Magnetic moments of Na5Ni9O16 (P2/m)

The starting structure is Materials Project mp-765602.

VASP relaxed the atoms and the lattice in PBE+U, with PBE PAW potentials (O, Na_pv, Ni_pv), a 520 eV cutoff, Gaussian smearing of 0.05 eV, U = 6.2 eV on Ni d and 5×2×5 k-points along the computed cell's own vectors. r2SCAN was run once at that geometry, with no U, from the same starting spins. The spins are collinear and spin–orbit coupling is left out, so no moment has an orbital part. An atom's moment is the part within a sphere round it, so the atoms' moments needn't add up to the cell's. In a test, such moments on V to Ni lay typically 0.2 to 0.4 μB from measured ordered moments. In a test, a search of spin orders like the one below ended with antiparallel spins for three in four known antiferromagnets, and with parallel ones for seven in eight ferromagnets.

Computing times, on virtual CPUs of a shared Intel Xeon server
Method | k-points | Work | Runs | Total CPU time
PBE+U (VASP) | 5×2×5 | 1 cell of 30 atoms, relaxed | 16 | 42 h
r2SCAN (VASP) | 5×2×5 | 1 cell of 30 atoms, fixed geometry | 1 | 3.8 h
A total includes any relaxation, mostly from another method's geometry, and further runs for band edges, spin states, other properties or references, whose cells and meshes can differ.

The PBE+U formation energy is against the pure elements, each relaxed by the same method but with no U on Ni. It includes the fitted corrections of Wang et al. (2021) that the Materials Project uses: −0.687 eV for each O and −2.541 eV for each Ni. In a test on known compounds, such values lay typically 0.05 eV per atom from measured enthalpies, and over 0.18 in one case of ten. It doesn't show whether the crystal is stable against other compounds.

The crystal is monoclinic (P2/m). Its 30-atom cell in extended XYZ format, in Å:
30
Lattice="5.1563 0 -0.0008 0 11.631 0 -1.782 0 5.1866" pbc="T T T"
O 3.357 1.38 1.061
O 3.357 10.251 1.061
O 3.559 4.487 1.036
O 3.559 7.144 1.036
O 0.913 0 0.969
O 0.753 8.668 0.976
O 0.677 5.816 1.076
O 0.753 2.963 0.976
O 2.461 0 4.217
O 2.622 8.668 4.209
O 2.697 5.816 4.11
O 2.622 2.963 4.209
O -0.185 4.487 4.15
O -0.185 7.144 4.15
O 0.017 1.38 4.125
O 0.017 10.251 4.125
Na -0.891 8.678 2.593
Na -0.891 0 2.593
Na -0.891 2.953 2.593
Na 1.687 10.031 2.593
Na 1.687 1.6 2.593
Ni 0 10.156 0
Ni 0 4.413 0
Ni 0 1.475 0
Ni 0 7.218 0
Ni 2.578 2.923 0
Ni 2.578 5.816 0
Ni 2.578 8.708 0
Ni 2.578 0 0
Ni -0.891 5.816 2.593

Spin moments in μB, in the same order of atoms:
PBE+U: 0.01 0.01 −0.12 −0.12 −0.14 −0.14 −0.08 −0.14 −0.14 −0.14 −0.08 −0.14 −0.12 −0.12 0.01 0.01 0.00 0.00 0.00 0.00 0.00 1.29 0.37 1.29 0.37 1.71 1.41 1.71 0.35 −1.76
r2SCAN: 0.15 0.15 −0.04 −0.04 −0.02 0.01 0.03 0.01 −0.02 0.01 0.03 0.01 −0.04 −0.04 0.15 0.15 0.00 0.00 0.00 0.00 0.00 0.88 0.03 0.88 0.03 1.57 1.00 1.57 0.01 −1.59

Property | Method and value
Net spin moment of the 30-atom cell | PBE+U gives 5.00 μB, r2SCAN gives 4.99 μB
Formation energy | PBE+U gives −1.218 eV/atom
Volume | PBE+U gives 10.37 Å³ per atom

In PBE+U the state given has antiparallel spins that don't cancel, and a gap at the computed k-points. Its spins started with sizes of 1 μB on some of the Ni. The crystal was first relaxed from a start with parallel spins, and two other patterns of signs were then tried at that geometry. The lower lay 11 meV per atom of Ni below the first state, so it was relaxed in its turn and is the one given. The first had parallel spins, with a net moment of 9.00 μB for this cell. An order that wasn't tried may lie lower. The relaxation kept the symmetry of the atoms and their starting spins. Any distortions of under 0.02 Å were then averaged out.